Relaxed structures: HgZnTe2

Films of HgZnTe2 with (11-20) faces were cut to different thicknesses. Each has the bulk's composition, and bare surfaces. Indices refer to the conventional cell of the ordered crystal (P3m1). The in-plane lattice was held at the bulk's, and all atoms relaxed.

The (11-20) surface of HgZnTe2 (P3m1), 4.5 Å film, relaxed in PBE (VASP):
8
Lattice="7.4712 0 0 0 7.8374 0 0 0 15.2625" pbc="T T F"
Te 1.192 6.628 6.164
Te 4.705 1.207 6.419
Zn 3.563 6.829 7.247
Hg 7.351 1.012 7.344
Hg 7.351 4.931 7.919
Zn 3.563 2.91 8.016
Te 4.705 5.125 8.844
Te 1.192 2.709 9.099

The (11-20) surface of HgZnTe2 (P3m1), 6.8 Å film, relaxed in PBE (VASP):
12
Lattice="7.4712 0 0 0 7.8374 0 0 0 17.525" pbc="T T F"
Te 1.138 6.368 6.238
Te 4.586 1.421 6.442
Hg 7.273 0.88 6.925
Zn 3.545 6.944 7.078
Zn 3.847 2.525 8.762
Te 1.129 2.635 8.762
Te 4.697 5.228 8.762
Hg 0.203 5.412 8.762
Zn 3.545 6.944 10.447
Hg 7.273 0.88 10.6
Te 4.586 1.421 11.083
Te 1.138 6.368 11.287

The (11-20) surface of HgZnTe2 (P3m1), 9.0 Å film, relaxed in PBE (VASP):
16
Lattice="7.4712 0 0 0 7.8374 0 0 0 19.7875" pbc="T T F"
Te 1.131 6.424 6.139
Te 4.58 1.377 6.493
Hg 7.265 0.869 7.031
Zn 3.488 6.927 7.141
Hg 0.092 5.318 8.532
Zn 3.825 2.583 8.735
Te 1.113 2.629 8.821
Te 4.655 5.222 8.795
Te 4.655 1.303 10.992
Te 1.113 6.548 10.966
Zn 3.825 6.502 11.052
Hg 0.092 1.399 11.255
Zn 3.488 3.009 12.646
Hg 7.265 4.787 12.756
Te 4.58 5.296 13.295
Te 1.131 2.506 13.648
